Tetragonal YHg2Al2 from first principles

YHg2Al2 was built from YAu2Al2 (I4/mmm) by replacing Au by Hg.

Structure relaxed by r2SCAN in our DFT code. Relaxed separately: the hybrid HSE06 (our DFT code), PBEsol (VASP) and r2SCAN+SOC (our DFT code).

Computing times, on virtual CPUs of a shared AMD EPYC server
Method | k-points | One run
r2SCAN (our DFT code) | 9×9×9 | 36 s on 1 CPU
r2SCAN (VASP) | 9×9×9 | not given
PBEsol (VASP) | 9×9×9 | not given
r2SCAN+SOC (our DFT code) | 9×9×9 | 92 s on 1 CPU
HSE06 (our DFT code) | 7×7×7 | 78 s on 4 CPUs
One run is the wall time to compute the 5-atom cell from scratch, at fixed geometry with those k-points, plus any analysis of its bands, orbitals and charges, which differs between methods.

HSE06 tends to make a metal's bands too wide and its moments too large, so a GGA is often nearer to measurement. The density of states is a broadened average over interpolated bands, and can be 20% or more from the value at the Fermi level itself.

The crystal is tetragonal (I4/mmm). Its primitive cell in POSCAR format:
YHg2Al2
1.0
0 -4.216 0
-4.216 0 0
2.108 -2.108 -5.9828
Al Y Hg
2 1 2
Direct
0.75 0.75 0.5
0.25 0.25 0.5
0 0 0
0.3859 0.6141 0.2282
0.6141 0.3859 0.7718

Formation energy (eV/atom): r2SCAN gives −0.335, HSE06 gives −0.359, PBEsol gives −0.357, r2SCAN+SOC gives −0.420
Volume per atom (Å³): r2SCAN gives 21.27, HSE06 gives 21.35, PBEsol gives 20.96, r2SCAN+SOC gives 21.06
Bulk modulus (GPa): HSE06 gives 85
Density of states at E_F (states/eV per atom): r2SCAN gives 0.22, HSE06 gives 0.22, PBEsol gives 0.27, r2SCAN+SOC gives 0.22
Shear modulus (GPa): HSE06 gives 46
Debye temperature from elasticity (K): HSE06 gives 277
Highest phonon at Γ (cm⁻¹): HSE06 gives 277, PBEsol gives 283

It has no band gap in r2SCAN. It has none in HSE06 either. GAM in the program VASP disagrees on the formation energy, giving 0.345 eV/atom. The machine-learned potential PET-MAD-S 1.6 disagrees on the shear modulus, giving 29 GPa.

At 0 K, PBEsol finds no imaginary vibration at the zone centre.